Relaxed structures: VMn2Ga

Films of VMn2Ga with (110) faces were cut to different thicknesses. Each has the bulk's composition, and bare surfaces. The in-plane lattice was held at the bulk's, and all atoms relaxed.

The (110) surface of VMn2Ga (Fm-3m), 4.1 Å film, spin-polarized, relaxed in r2SCAN (doubtful):
8
Lattice="4.2794 0 0 0 6.052 0 0 0 15.0272" pbc="T T F"
Mn 0 1.545 6.295
Mn 0 4.507 6.295
Ga 2.14 0 6.511
V 2.14 3.026 6.666
V 0 0 8.361
Ga 0 3.026 8.516
Mn 2.14 1.481 8.732
Mn 2.14 4.571 8.732

The (110) surface of VMn2Ga (Fm-3m), 4.1 Å film, spin-polarized, relaxed in PBEsol (doubtful):
8
Lattice="4.0544 0 0 0 5.7339 0 0 0 15.0272" pbc="T T F"
Ga 2.027 0 6.141
V 2.027 2.867 6.508
Mn 0 1.358 6.664
Mn 0 4.376 6.664
Mn 2.027 1.509 8.363
Mn 2.027 4.225 8.363
V 0 0 8.519
Ga 0 2.867 8.886

The (110) surface of VMn2Ga (Fm-3m), 6.1 Å film, spin-polarized, relaxed in r2SCAN (doubtful):
12
Lattice="4.2794 0 0 0 6.052 0 0 0 17.0544" pbc="T T F"
Ga 2.14 0 6.448
Mn 0 1.53 6.358
Mn 0 4.522 6.358
V 2.14 3.026 6.464
V 0 0 8.527
Mn 2.14 1.569 8.527
Ga 0 3.026 8.527
Mn 2.14 4.483 8.527
Ga 2.14 0 10.607
V 2.14 3.026 10.591
Mn 0 1.53 10.697
Mn 0 4.522 10.697

The (110) surface of VMn2Ga (Fm-3m), 6.1 Å film, spin-polarized, relaxed in PBEsol (doubtful):
12
Lattice="4.0544 0 0 0 5.7339 0 0 0 17.0544" pbc="T T F"
Ga 2.027 0 6.278
Mn 0 1.418 6.534
Mn 0 4.316 6.534
V 2.027 2.867 6.578
V 0 0 8.527
Mn 2.027 1.419 8.527
Ga 0 2.867 8.527
Mn 2.027 4.315 8.527
Mn 0 1.418 10.52
V 2.027 2.867 10.476
Mn 0 4.316 10.52
Ga 2.027 0 10.776

The (110) surface of VMn2Ga (Fm-3m), 8.1 Å film, spin-polarized, relaxed in r2SCAN (doubtful):
16
Lattice="4.2794 0 0 0 6.052 0 0 0 19.0815" pbc="T T F"
Mn 0 1.534 6.312
Mn 0 4.518 6.312
Ga 2.14 0 6.376
V 2.14 3.026 6.382
V 0 0 8.441
Mn 2.14 1.556 8.478
Ga 0 3.026 8.504
Mn 2.14 4.496 8.478
Ga 2.14 0 10.578
Mn 0 1.47 10.604
V 2.14 3.026 10.64
Mn 0 4.582 10.604
V 0 0 12.699
Ga 0 3.026 12.705
Mn 2.14 1.492 12.77
Mn 2.14 4.56 12.77

The (110) surface of VMn2Ga (Fm-3m), 8.1 Å film, spin-polarized, relaxed in PBEsol (doubtful):
16
Lattice="4.0544 0 0 0 5.7339 0 0 0 19.0815" pbc="T T F"
Ga 2.027 0 6.276
Mn 0 1.429 6.549
Mn 0 4.305 6.549
V 2.027 2.867 6.609
V 0 0 8.535
Mn 2.027 1.429 8.472
Mn 2.027 4.305 8.472
Ga 0 2.867 8.585
Ga 2.027 0 10.496
V 2.027 2.867 10.547
Mn 0 1.438 10.609
Mn 0 4.296 10.609
V 0 0 12.473
Mn 2.027 1.438 12.533
Mn 2.027 4.296 12.533
Ga 0 2.867 12.806
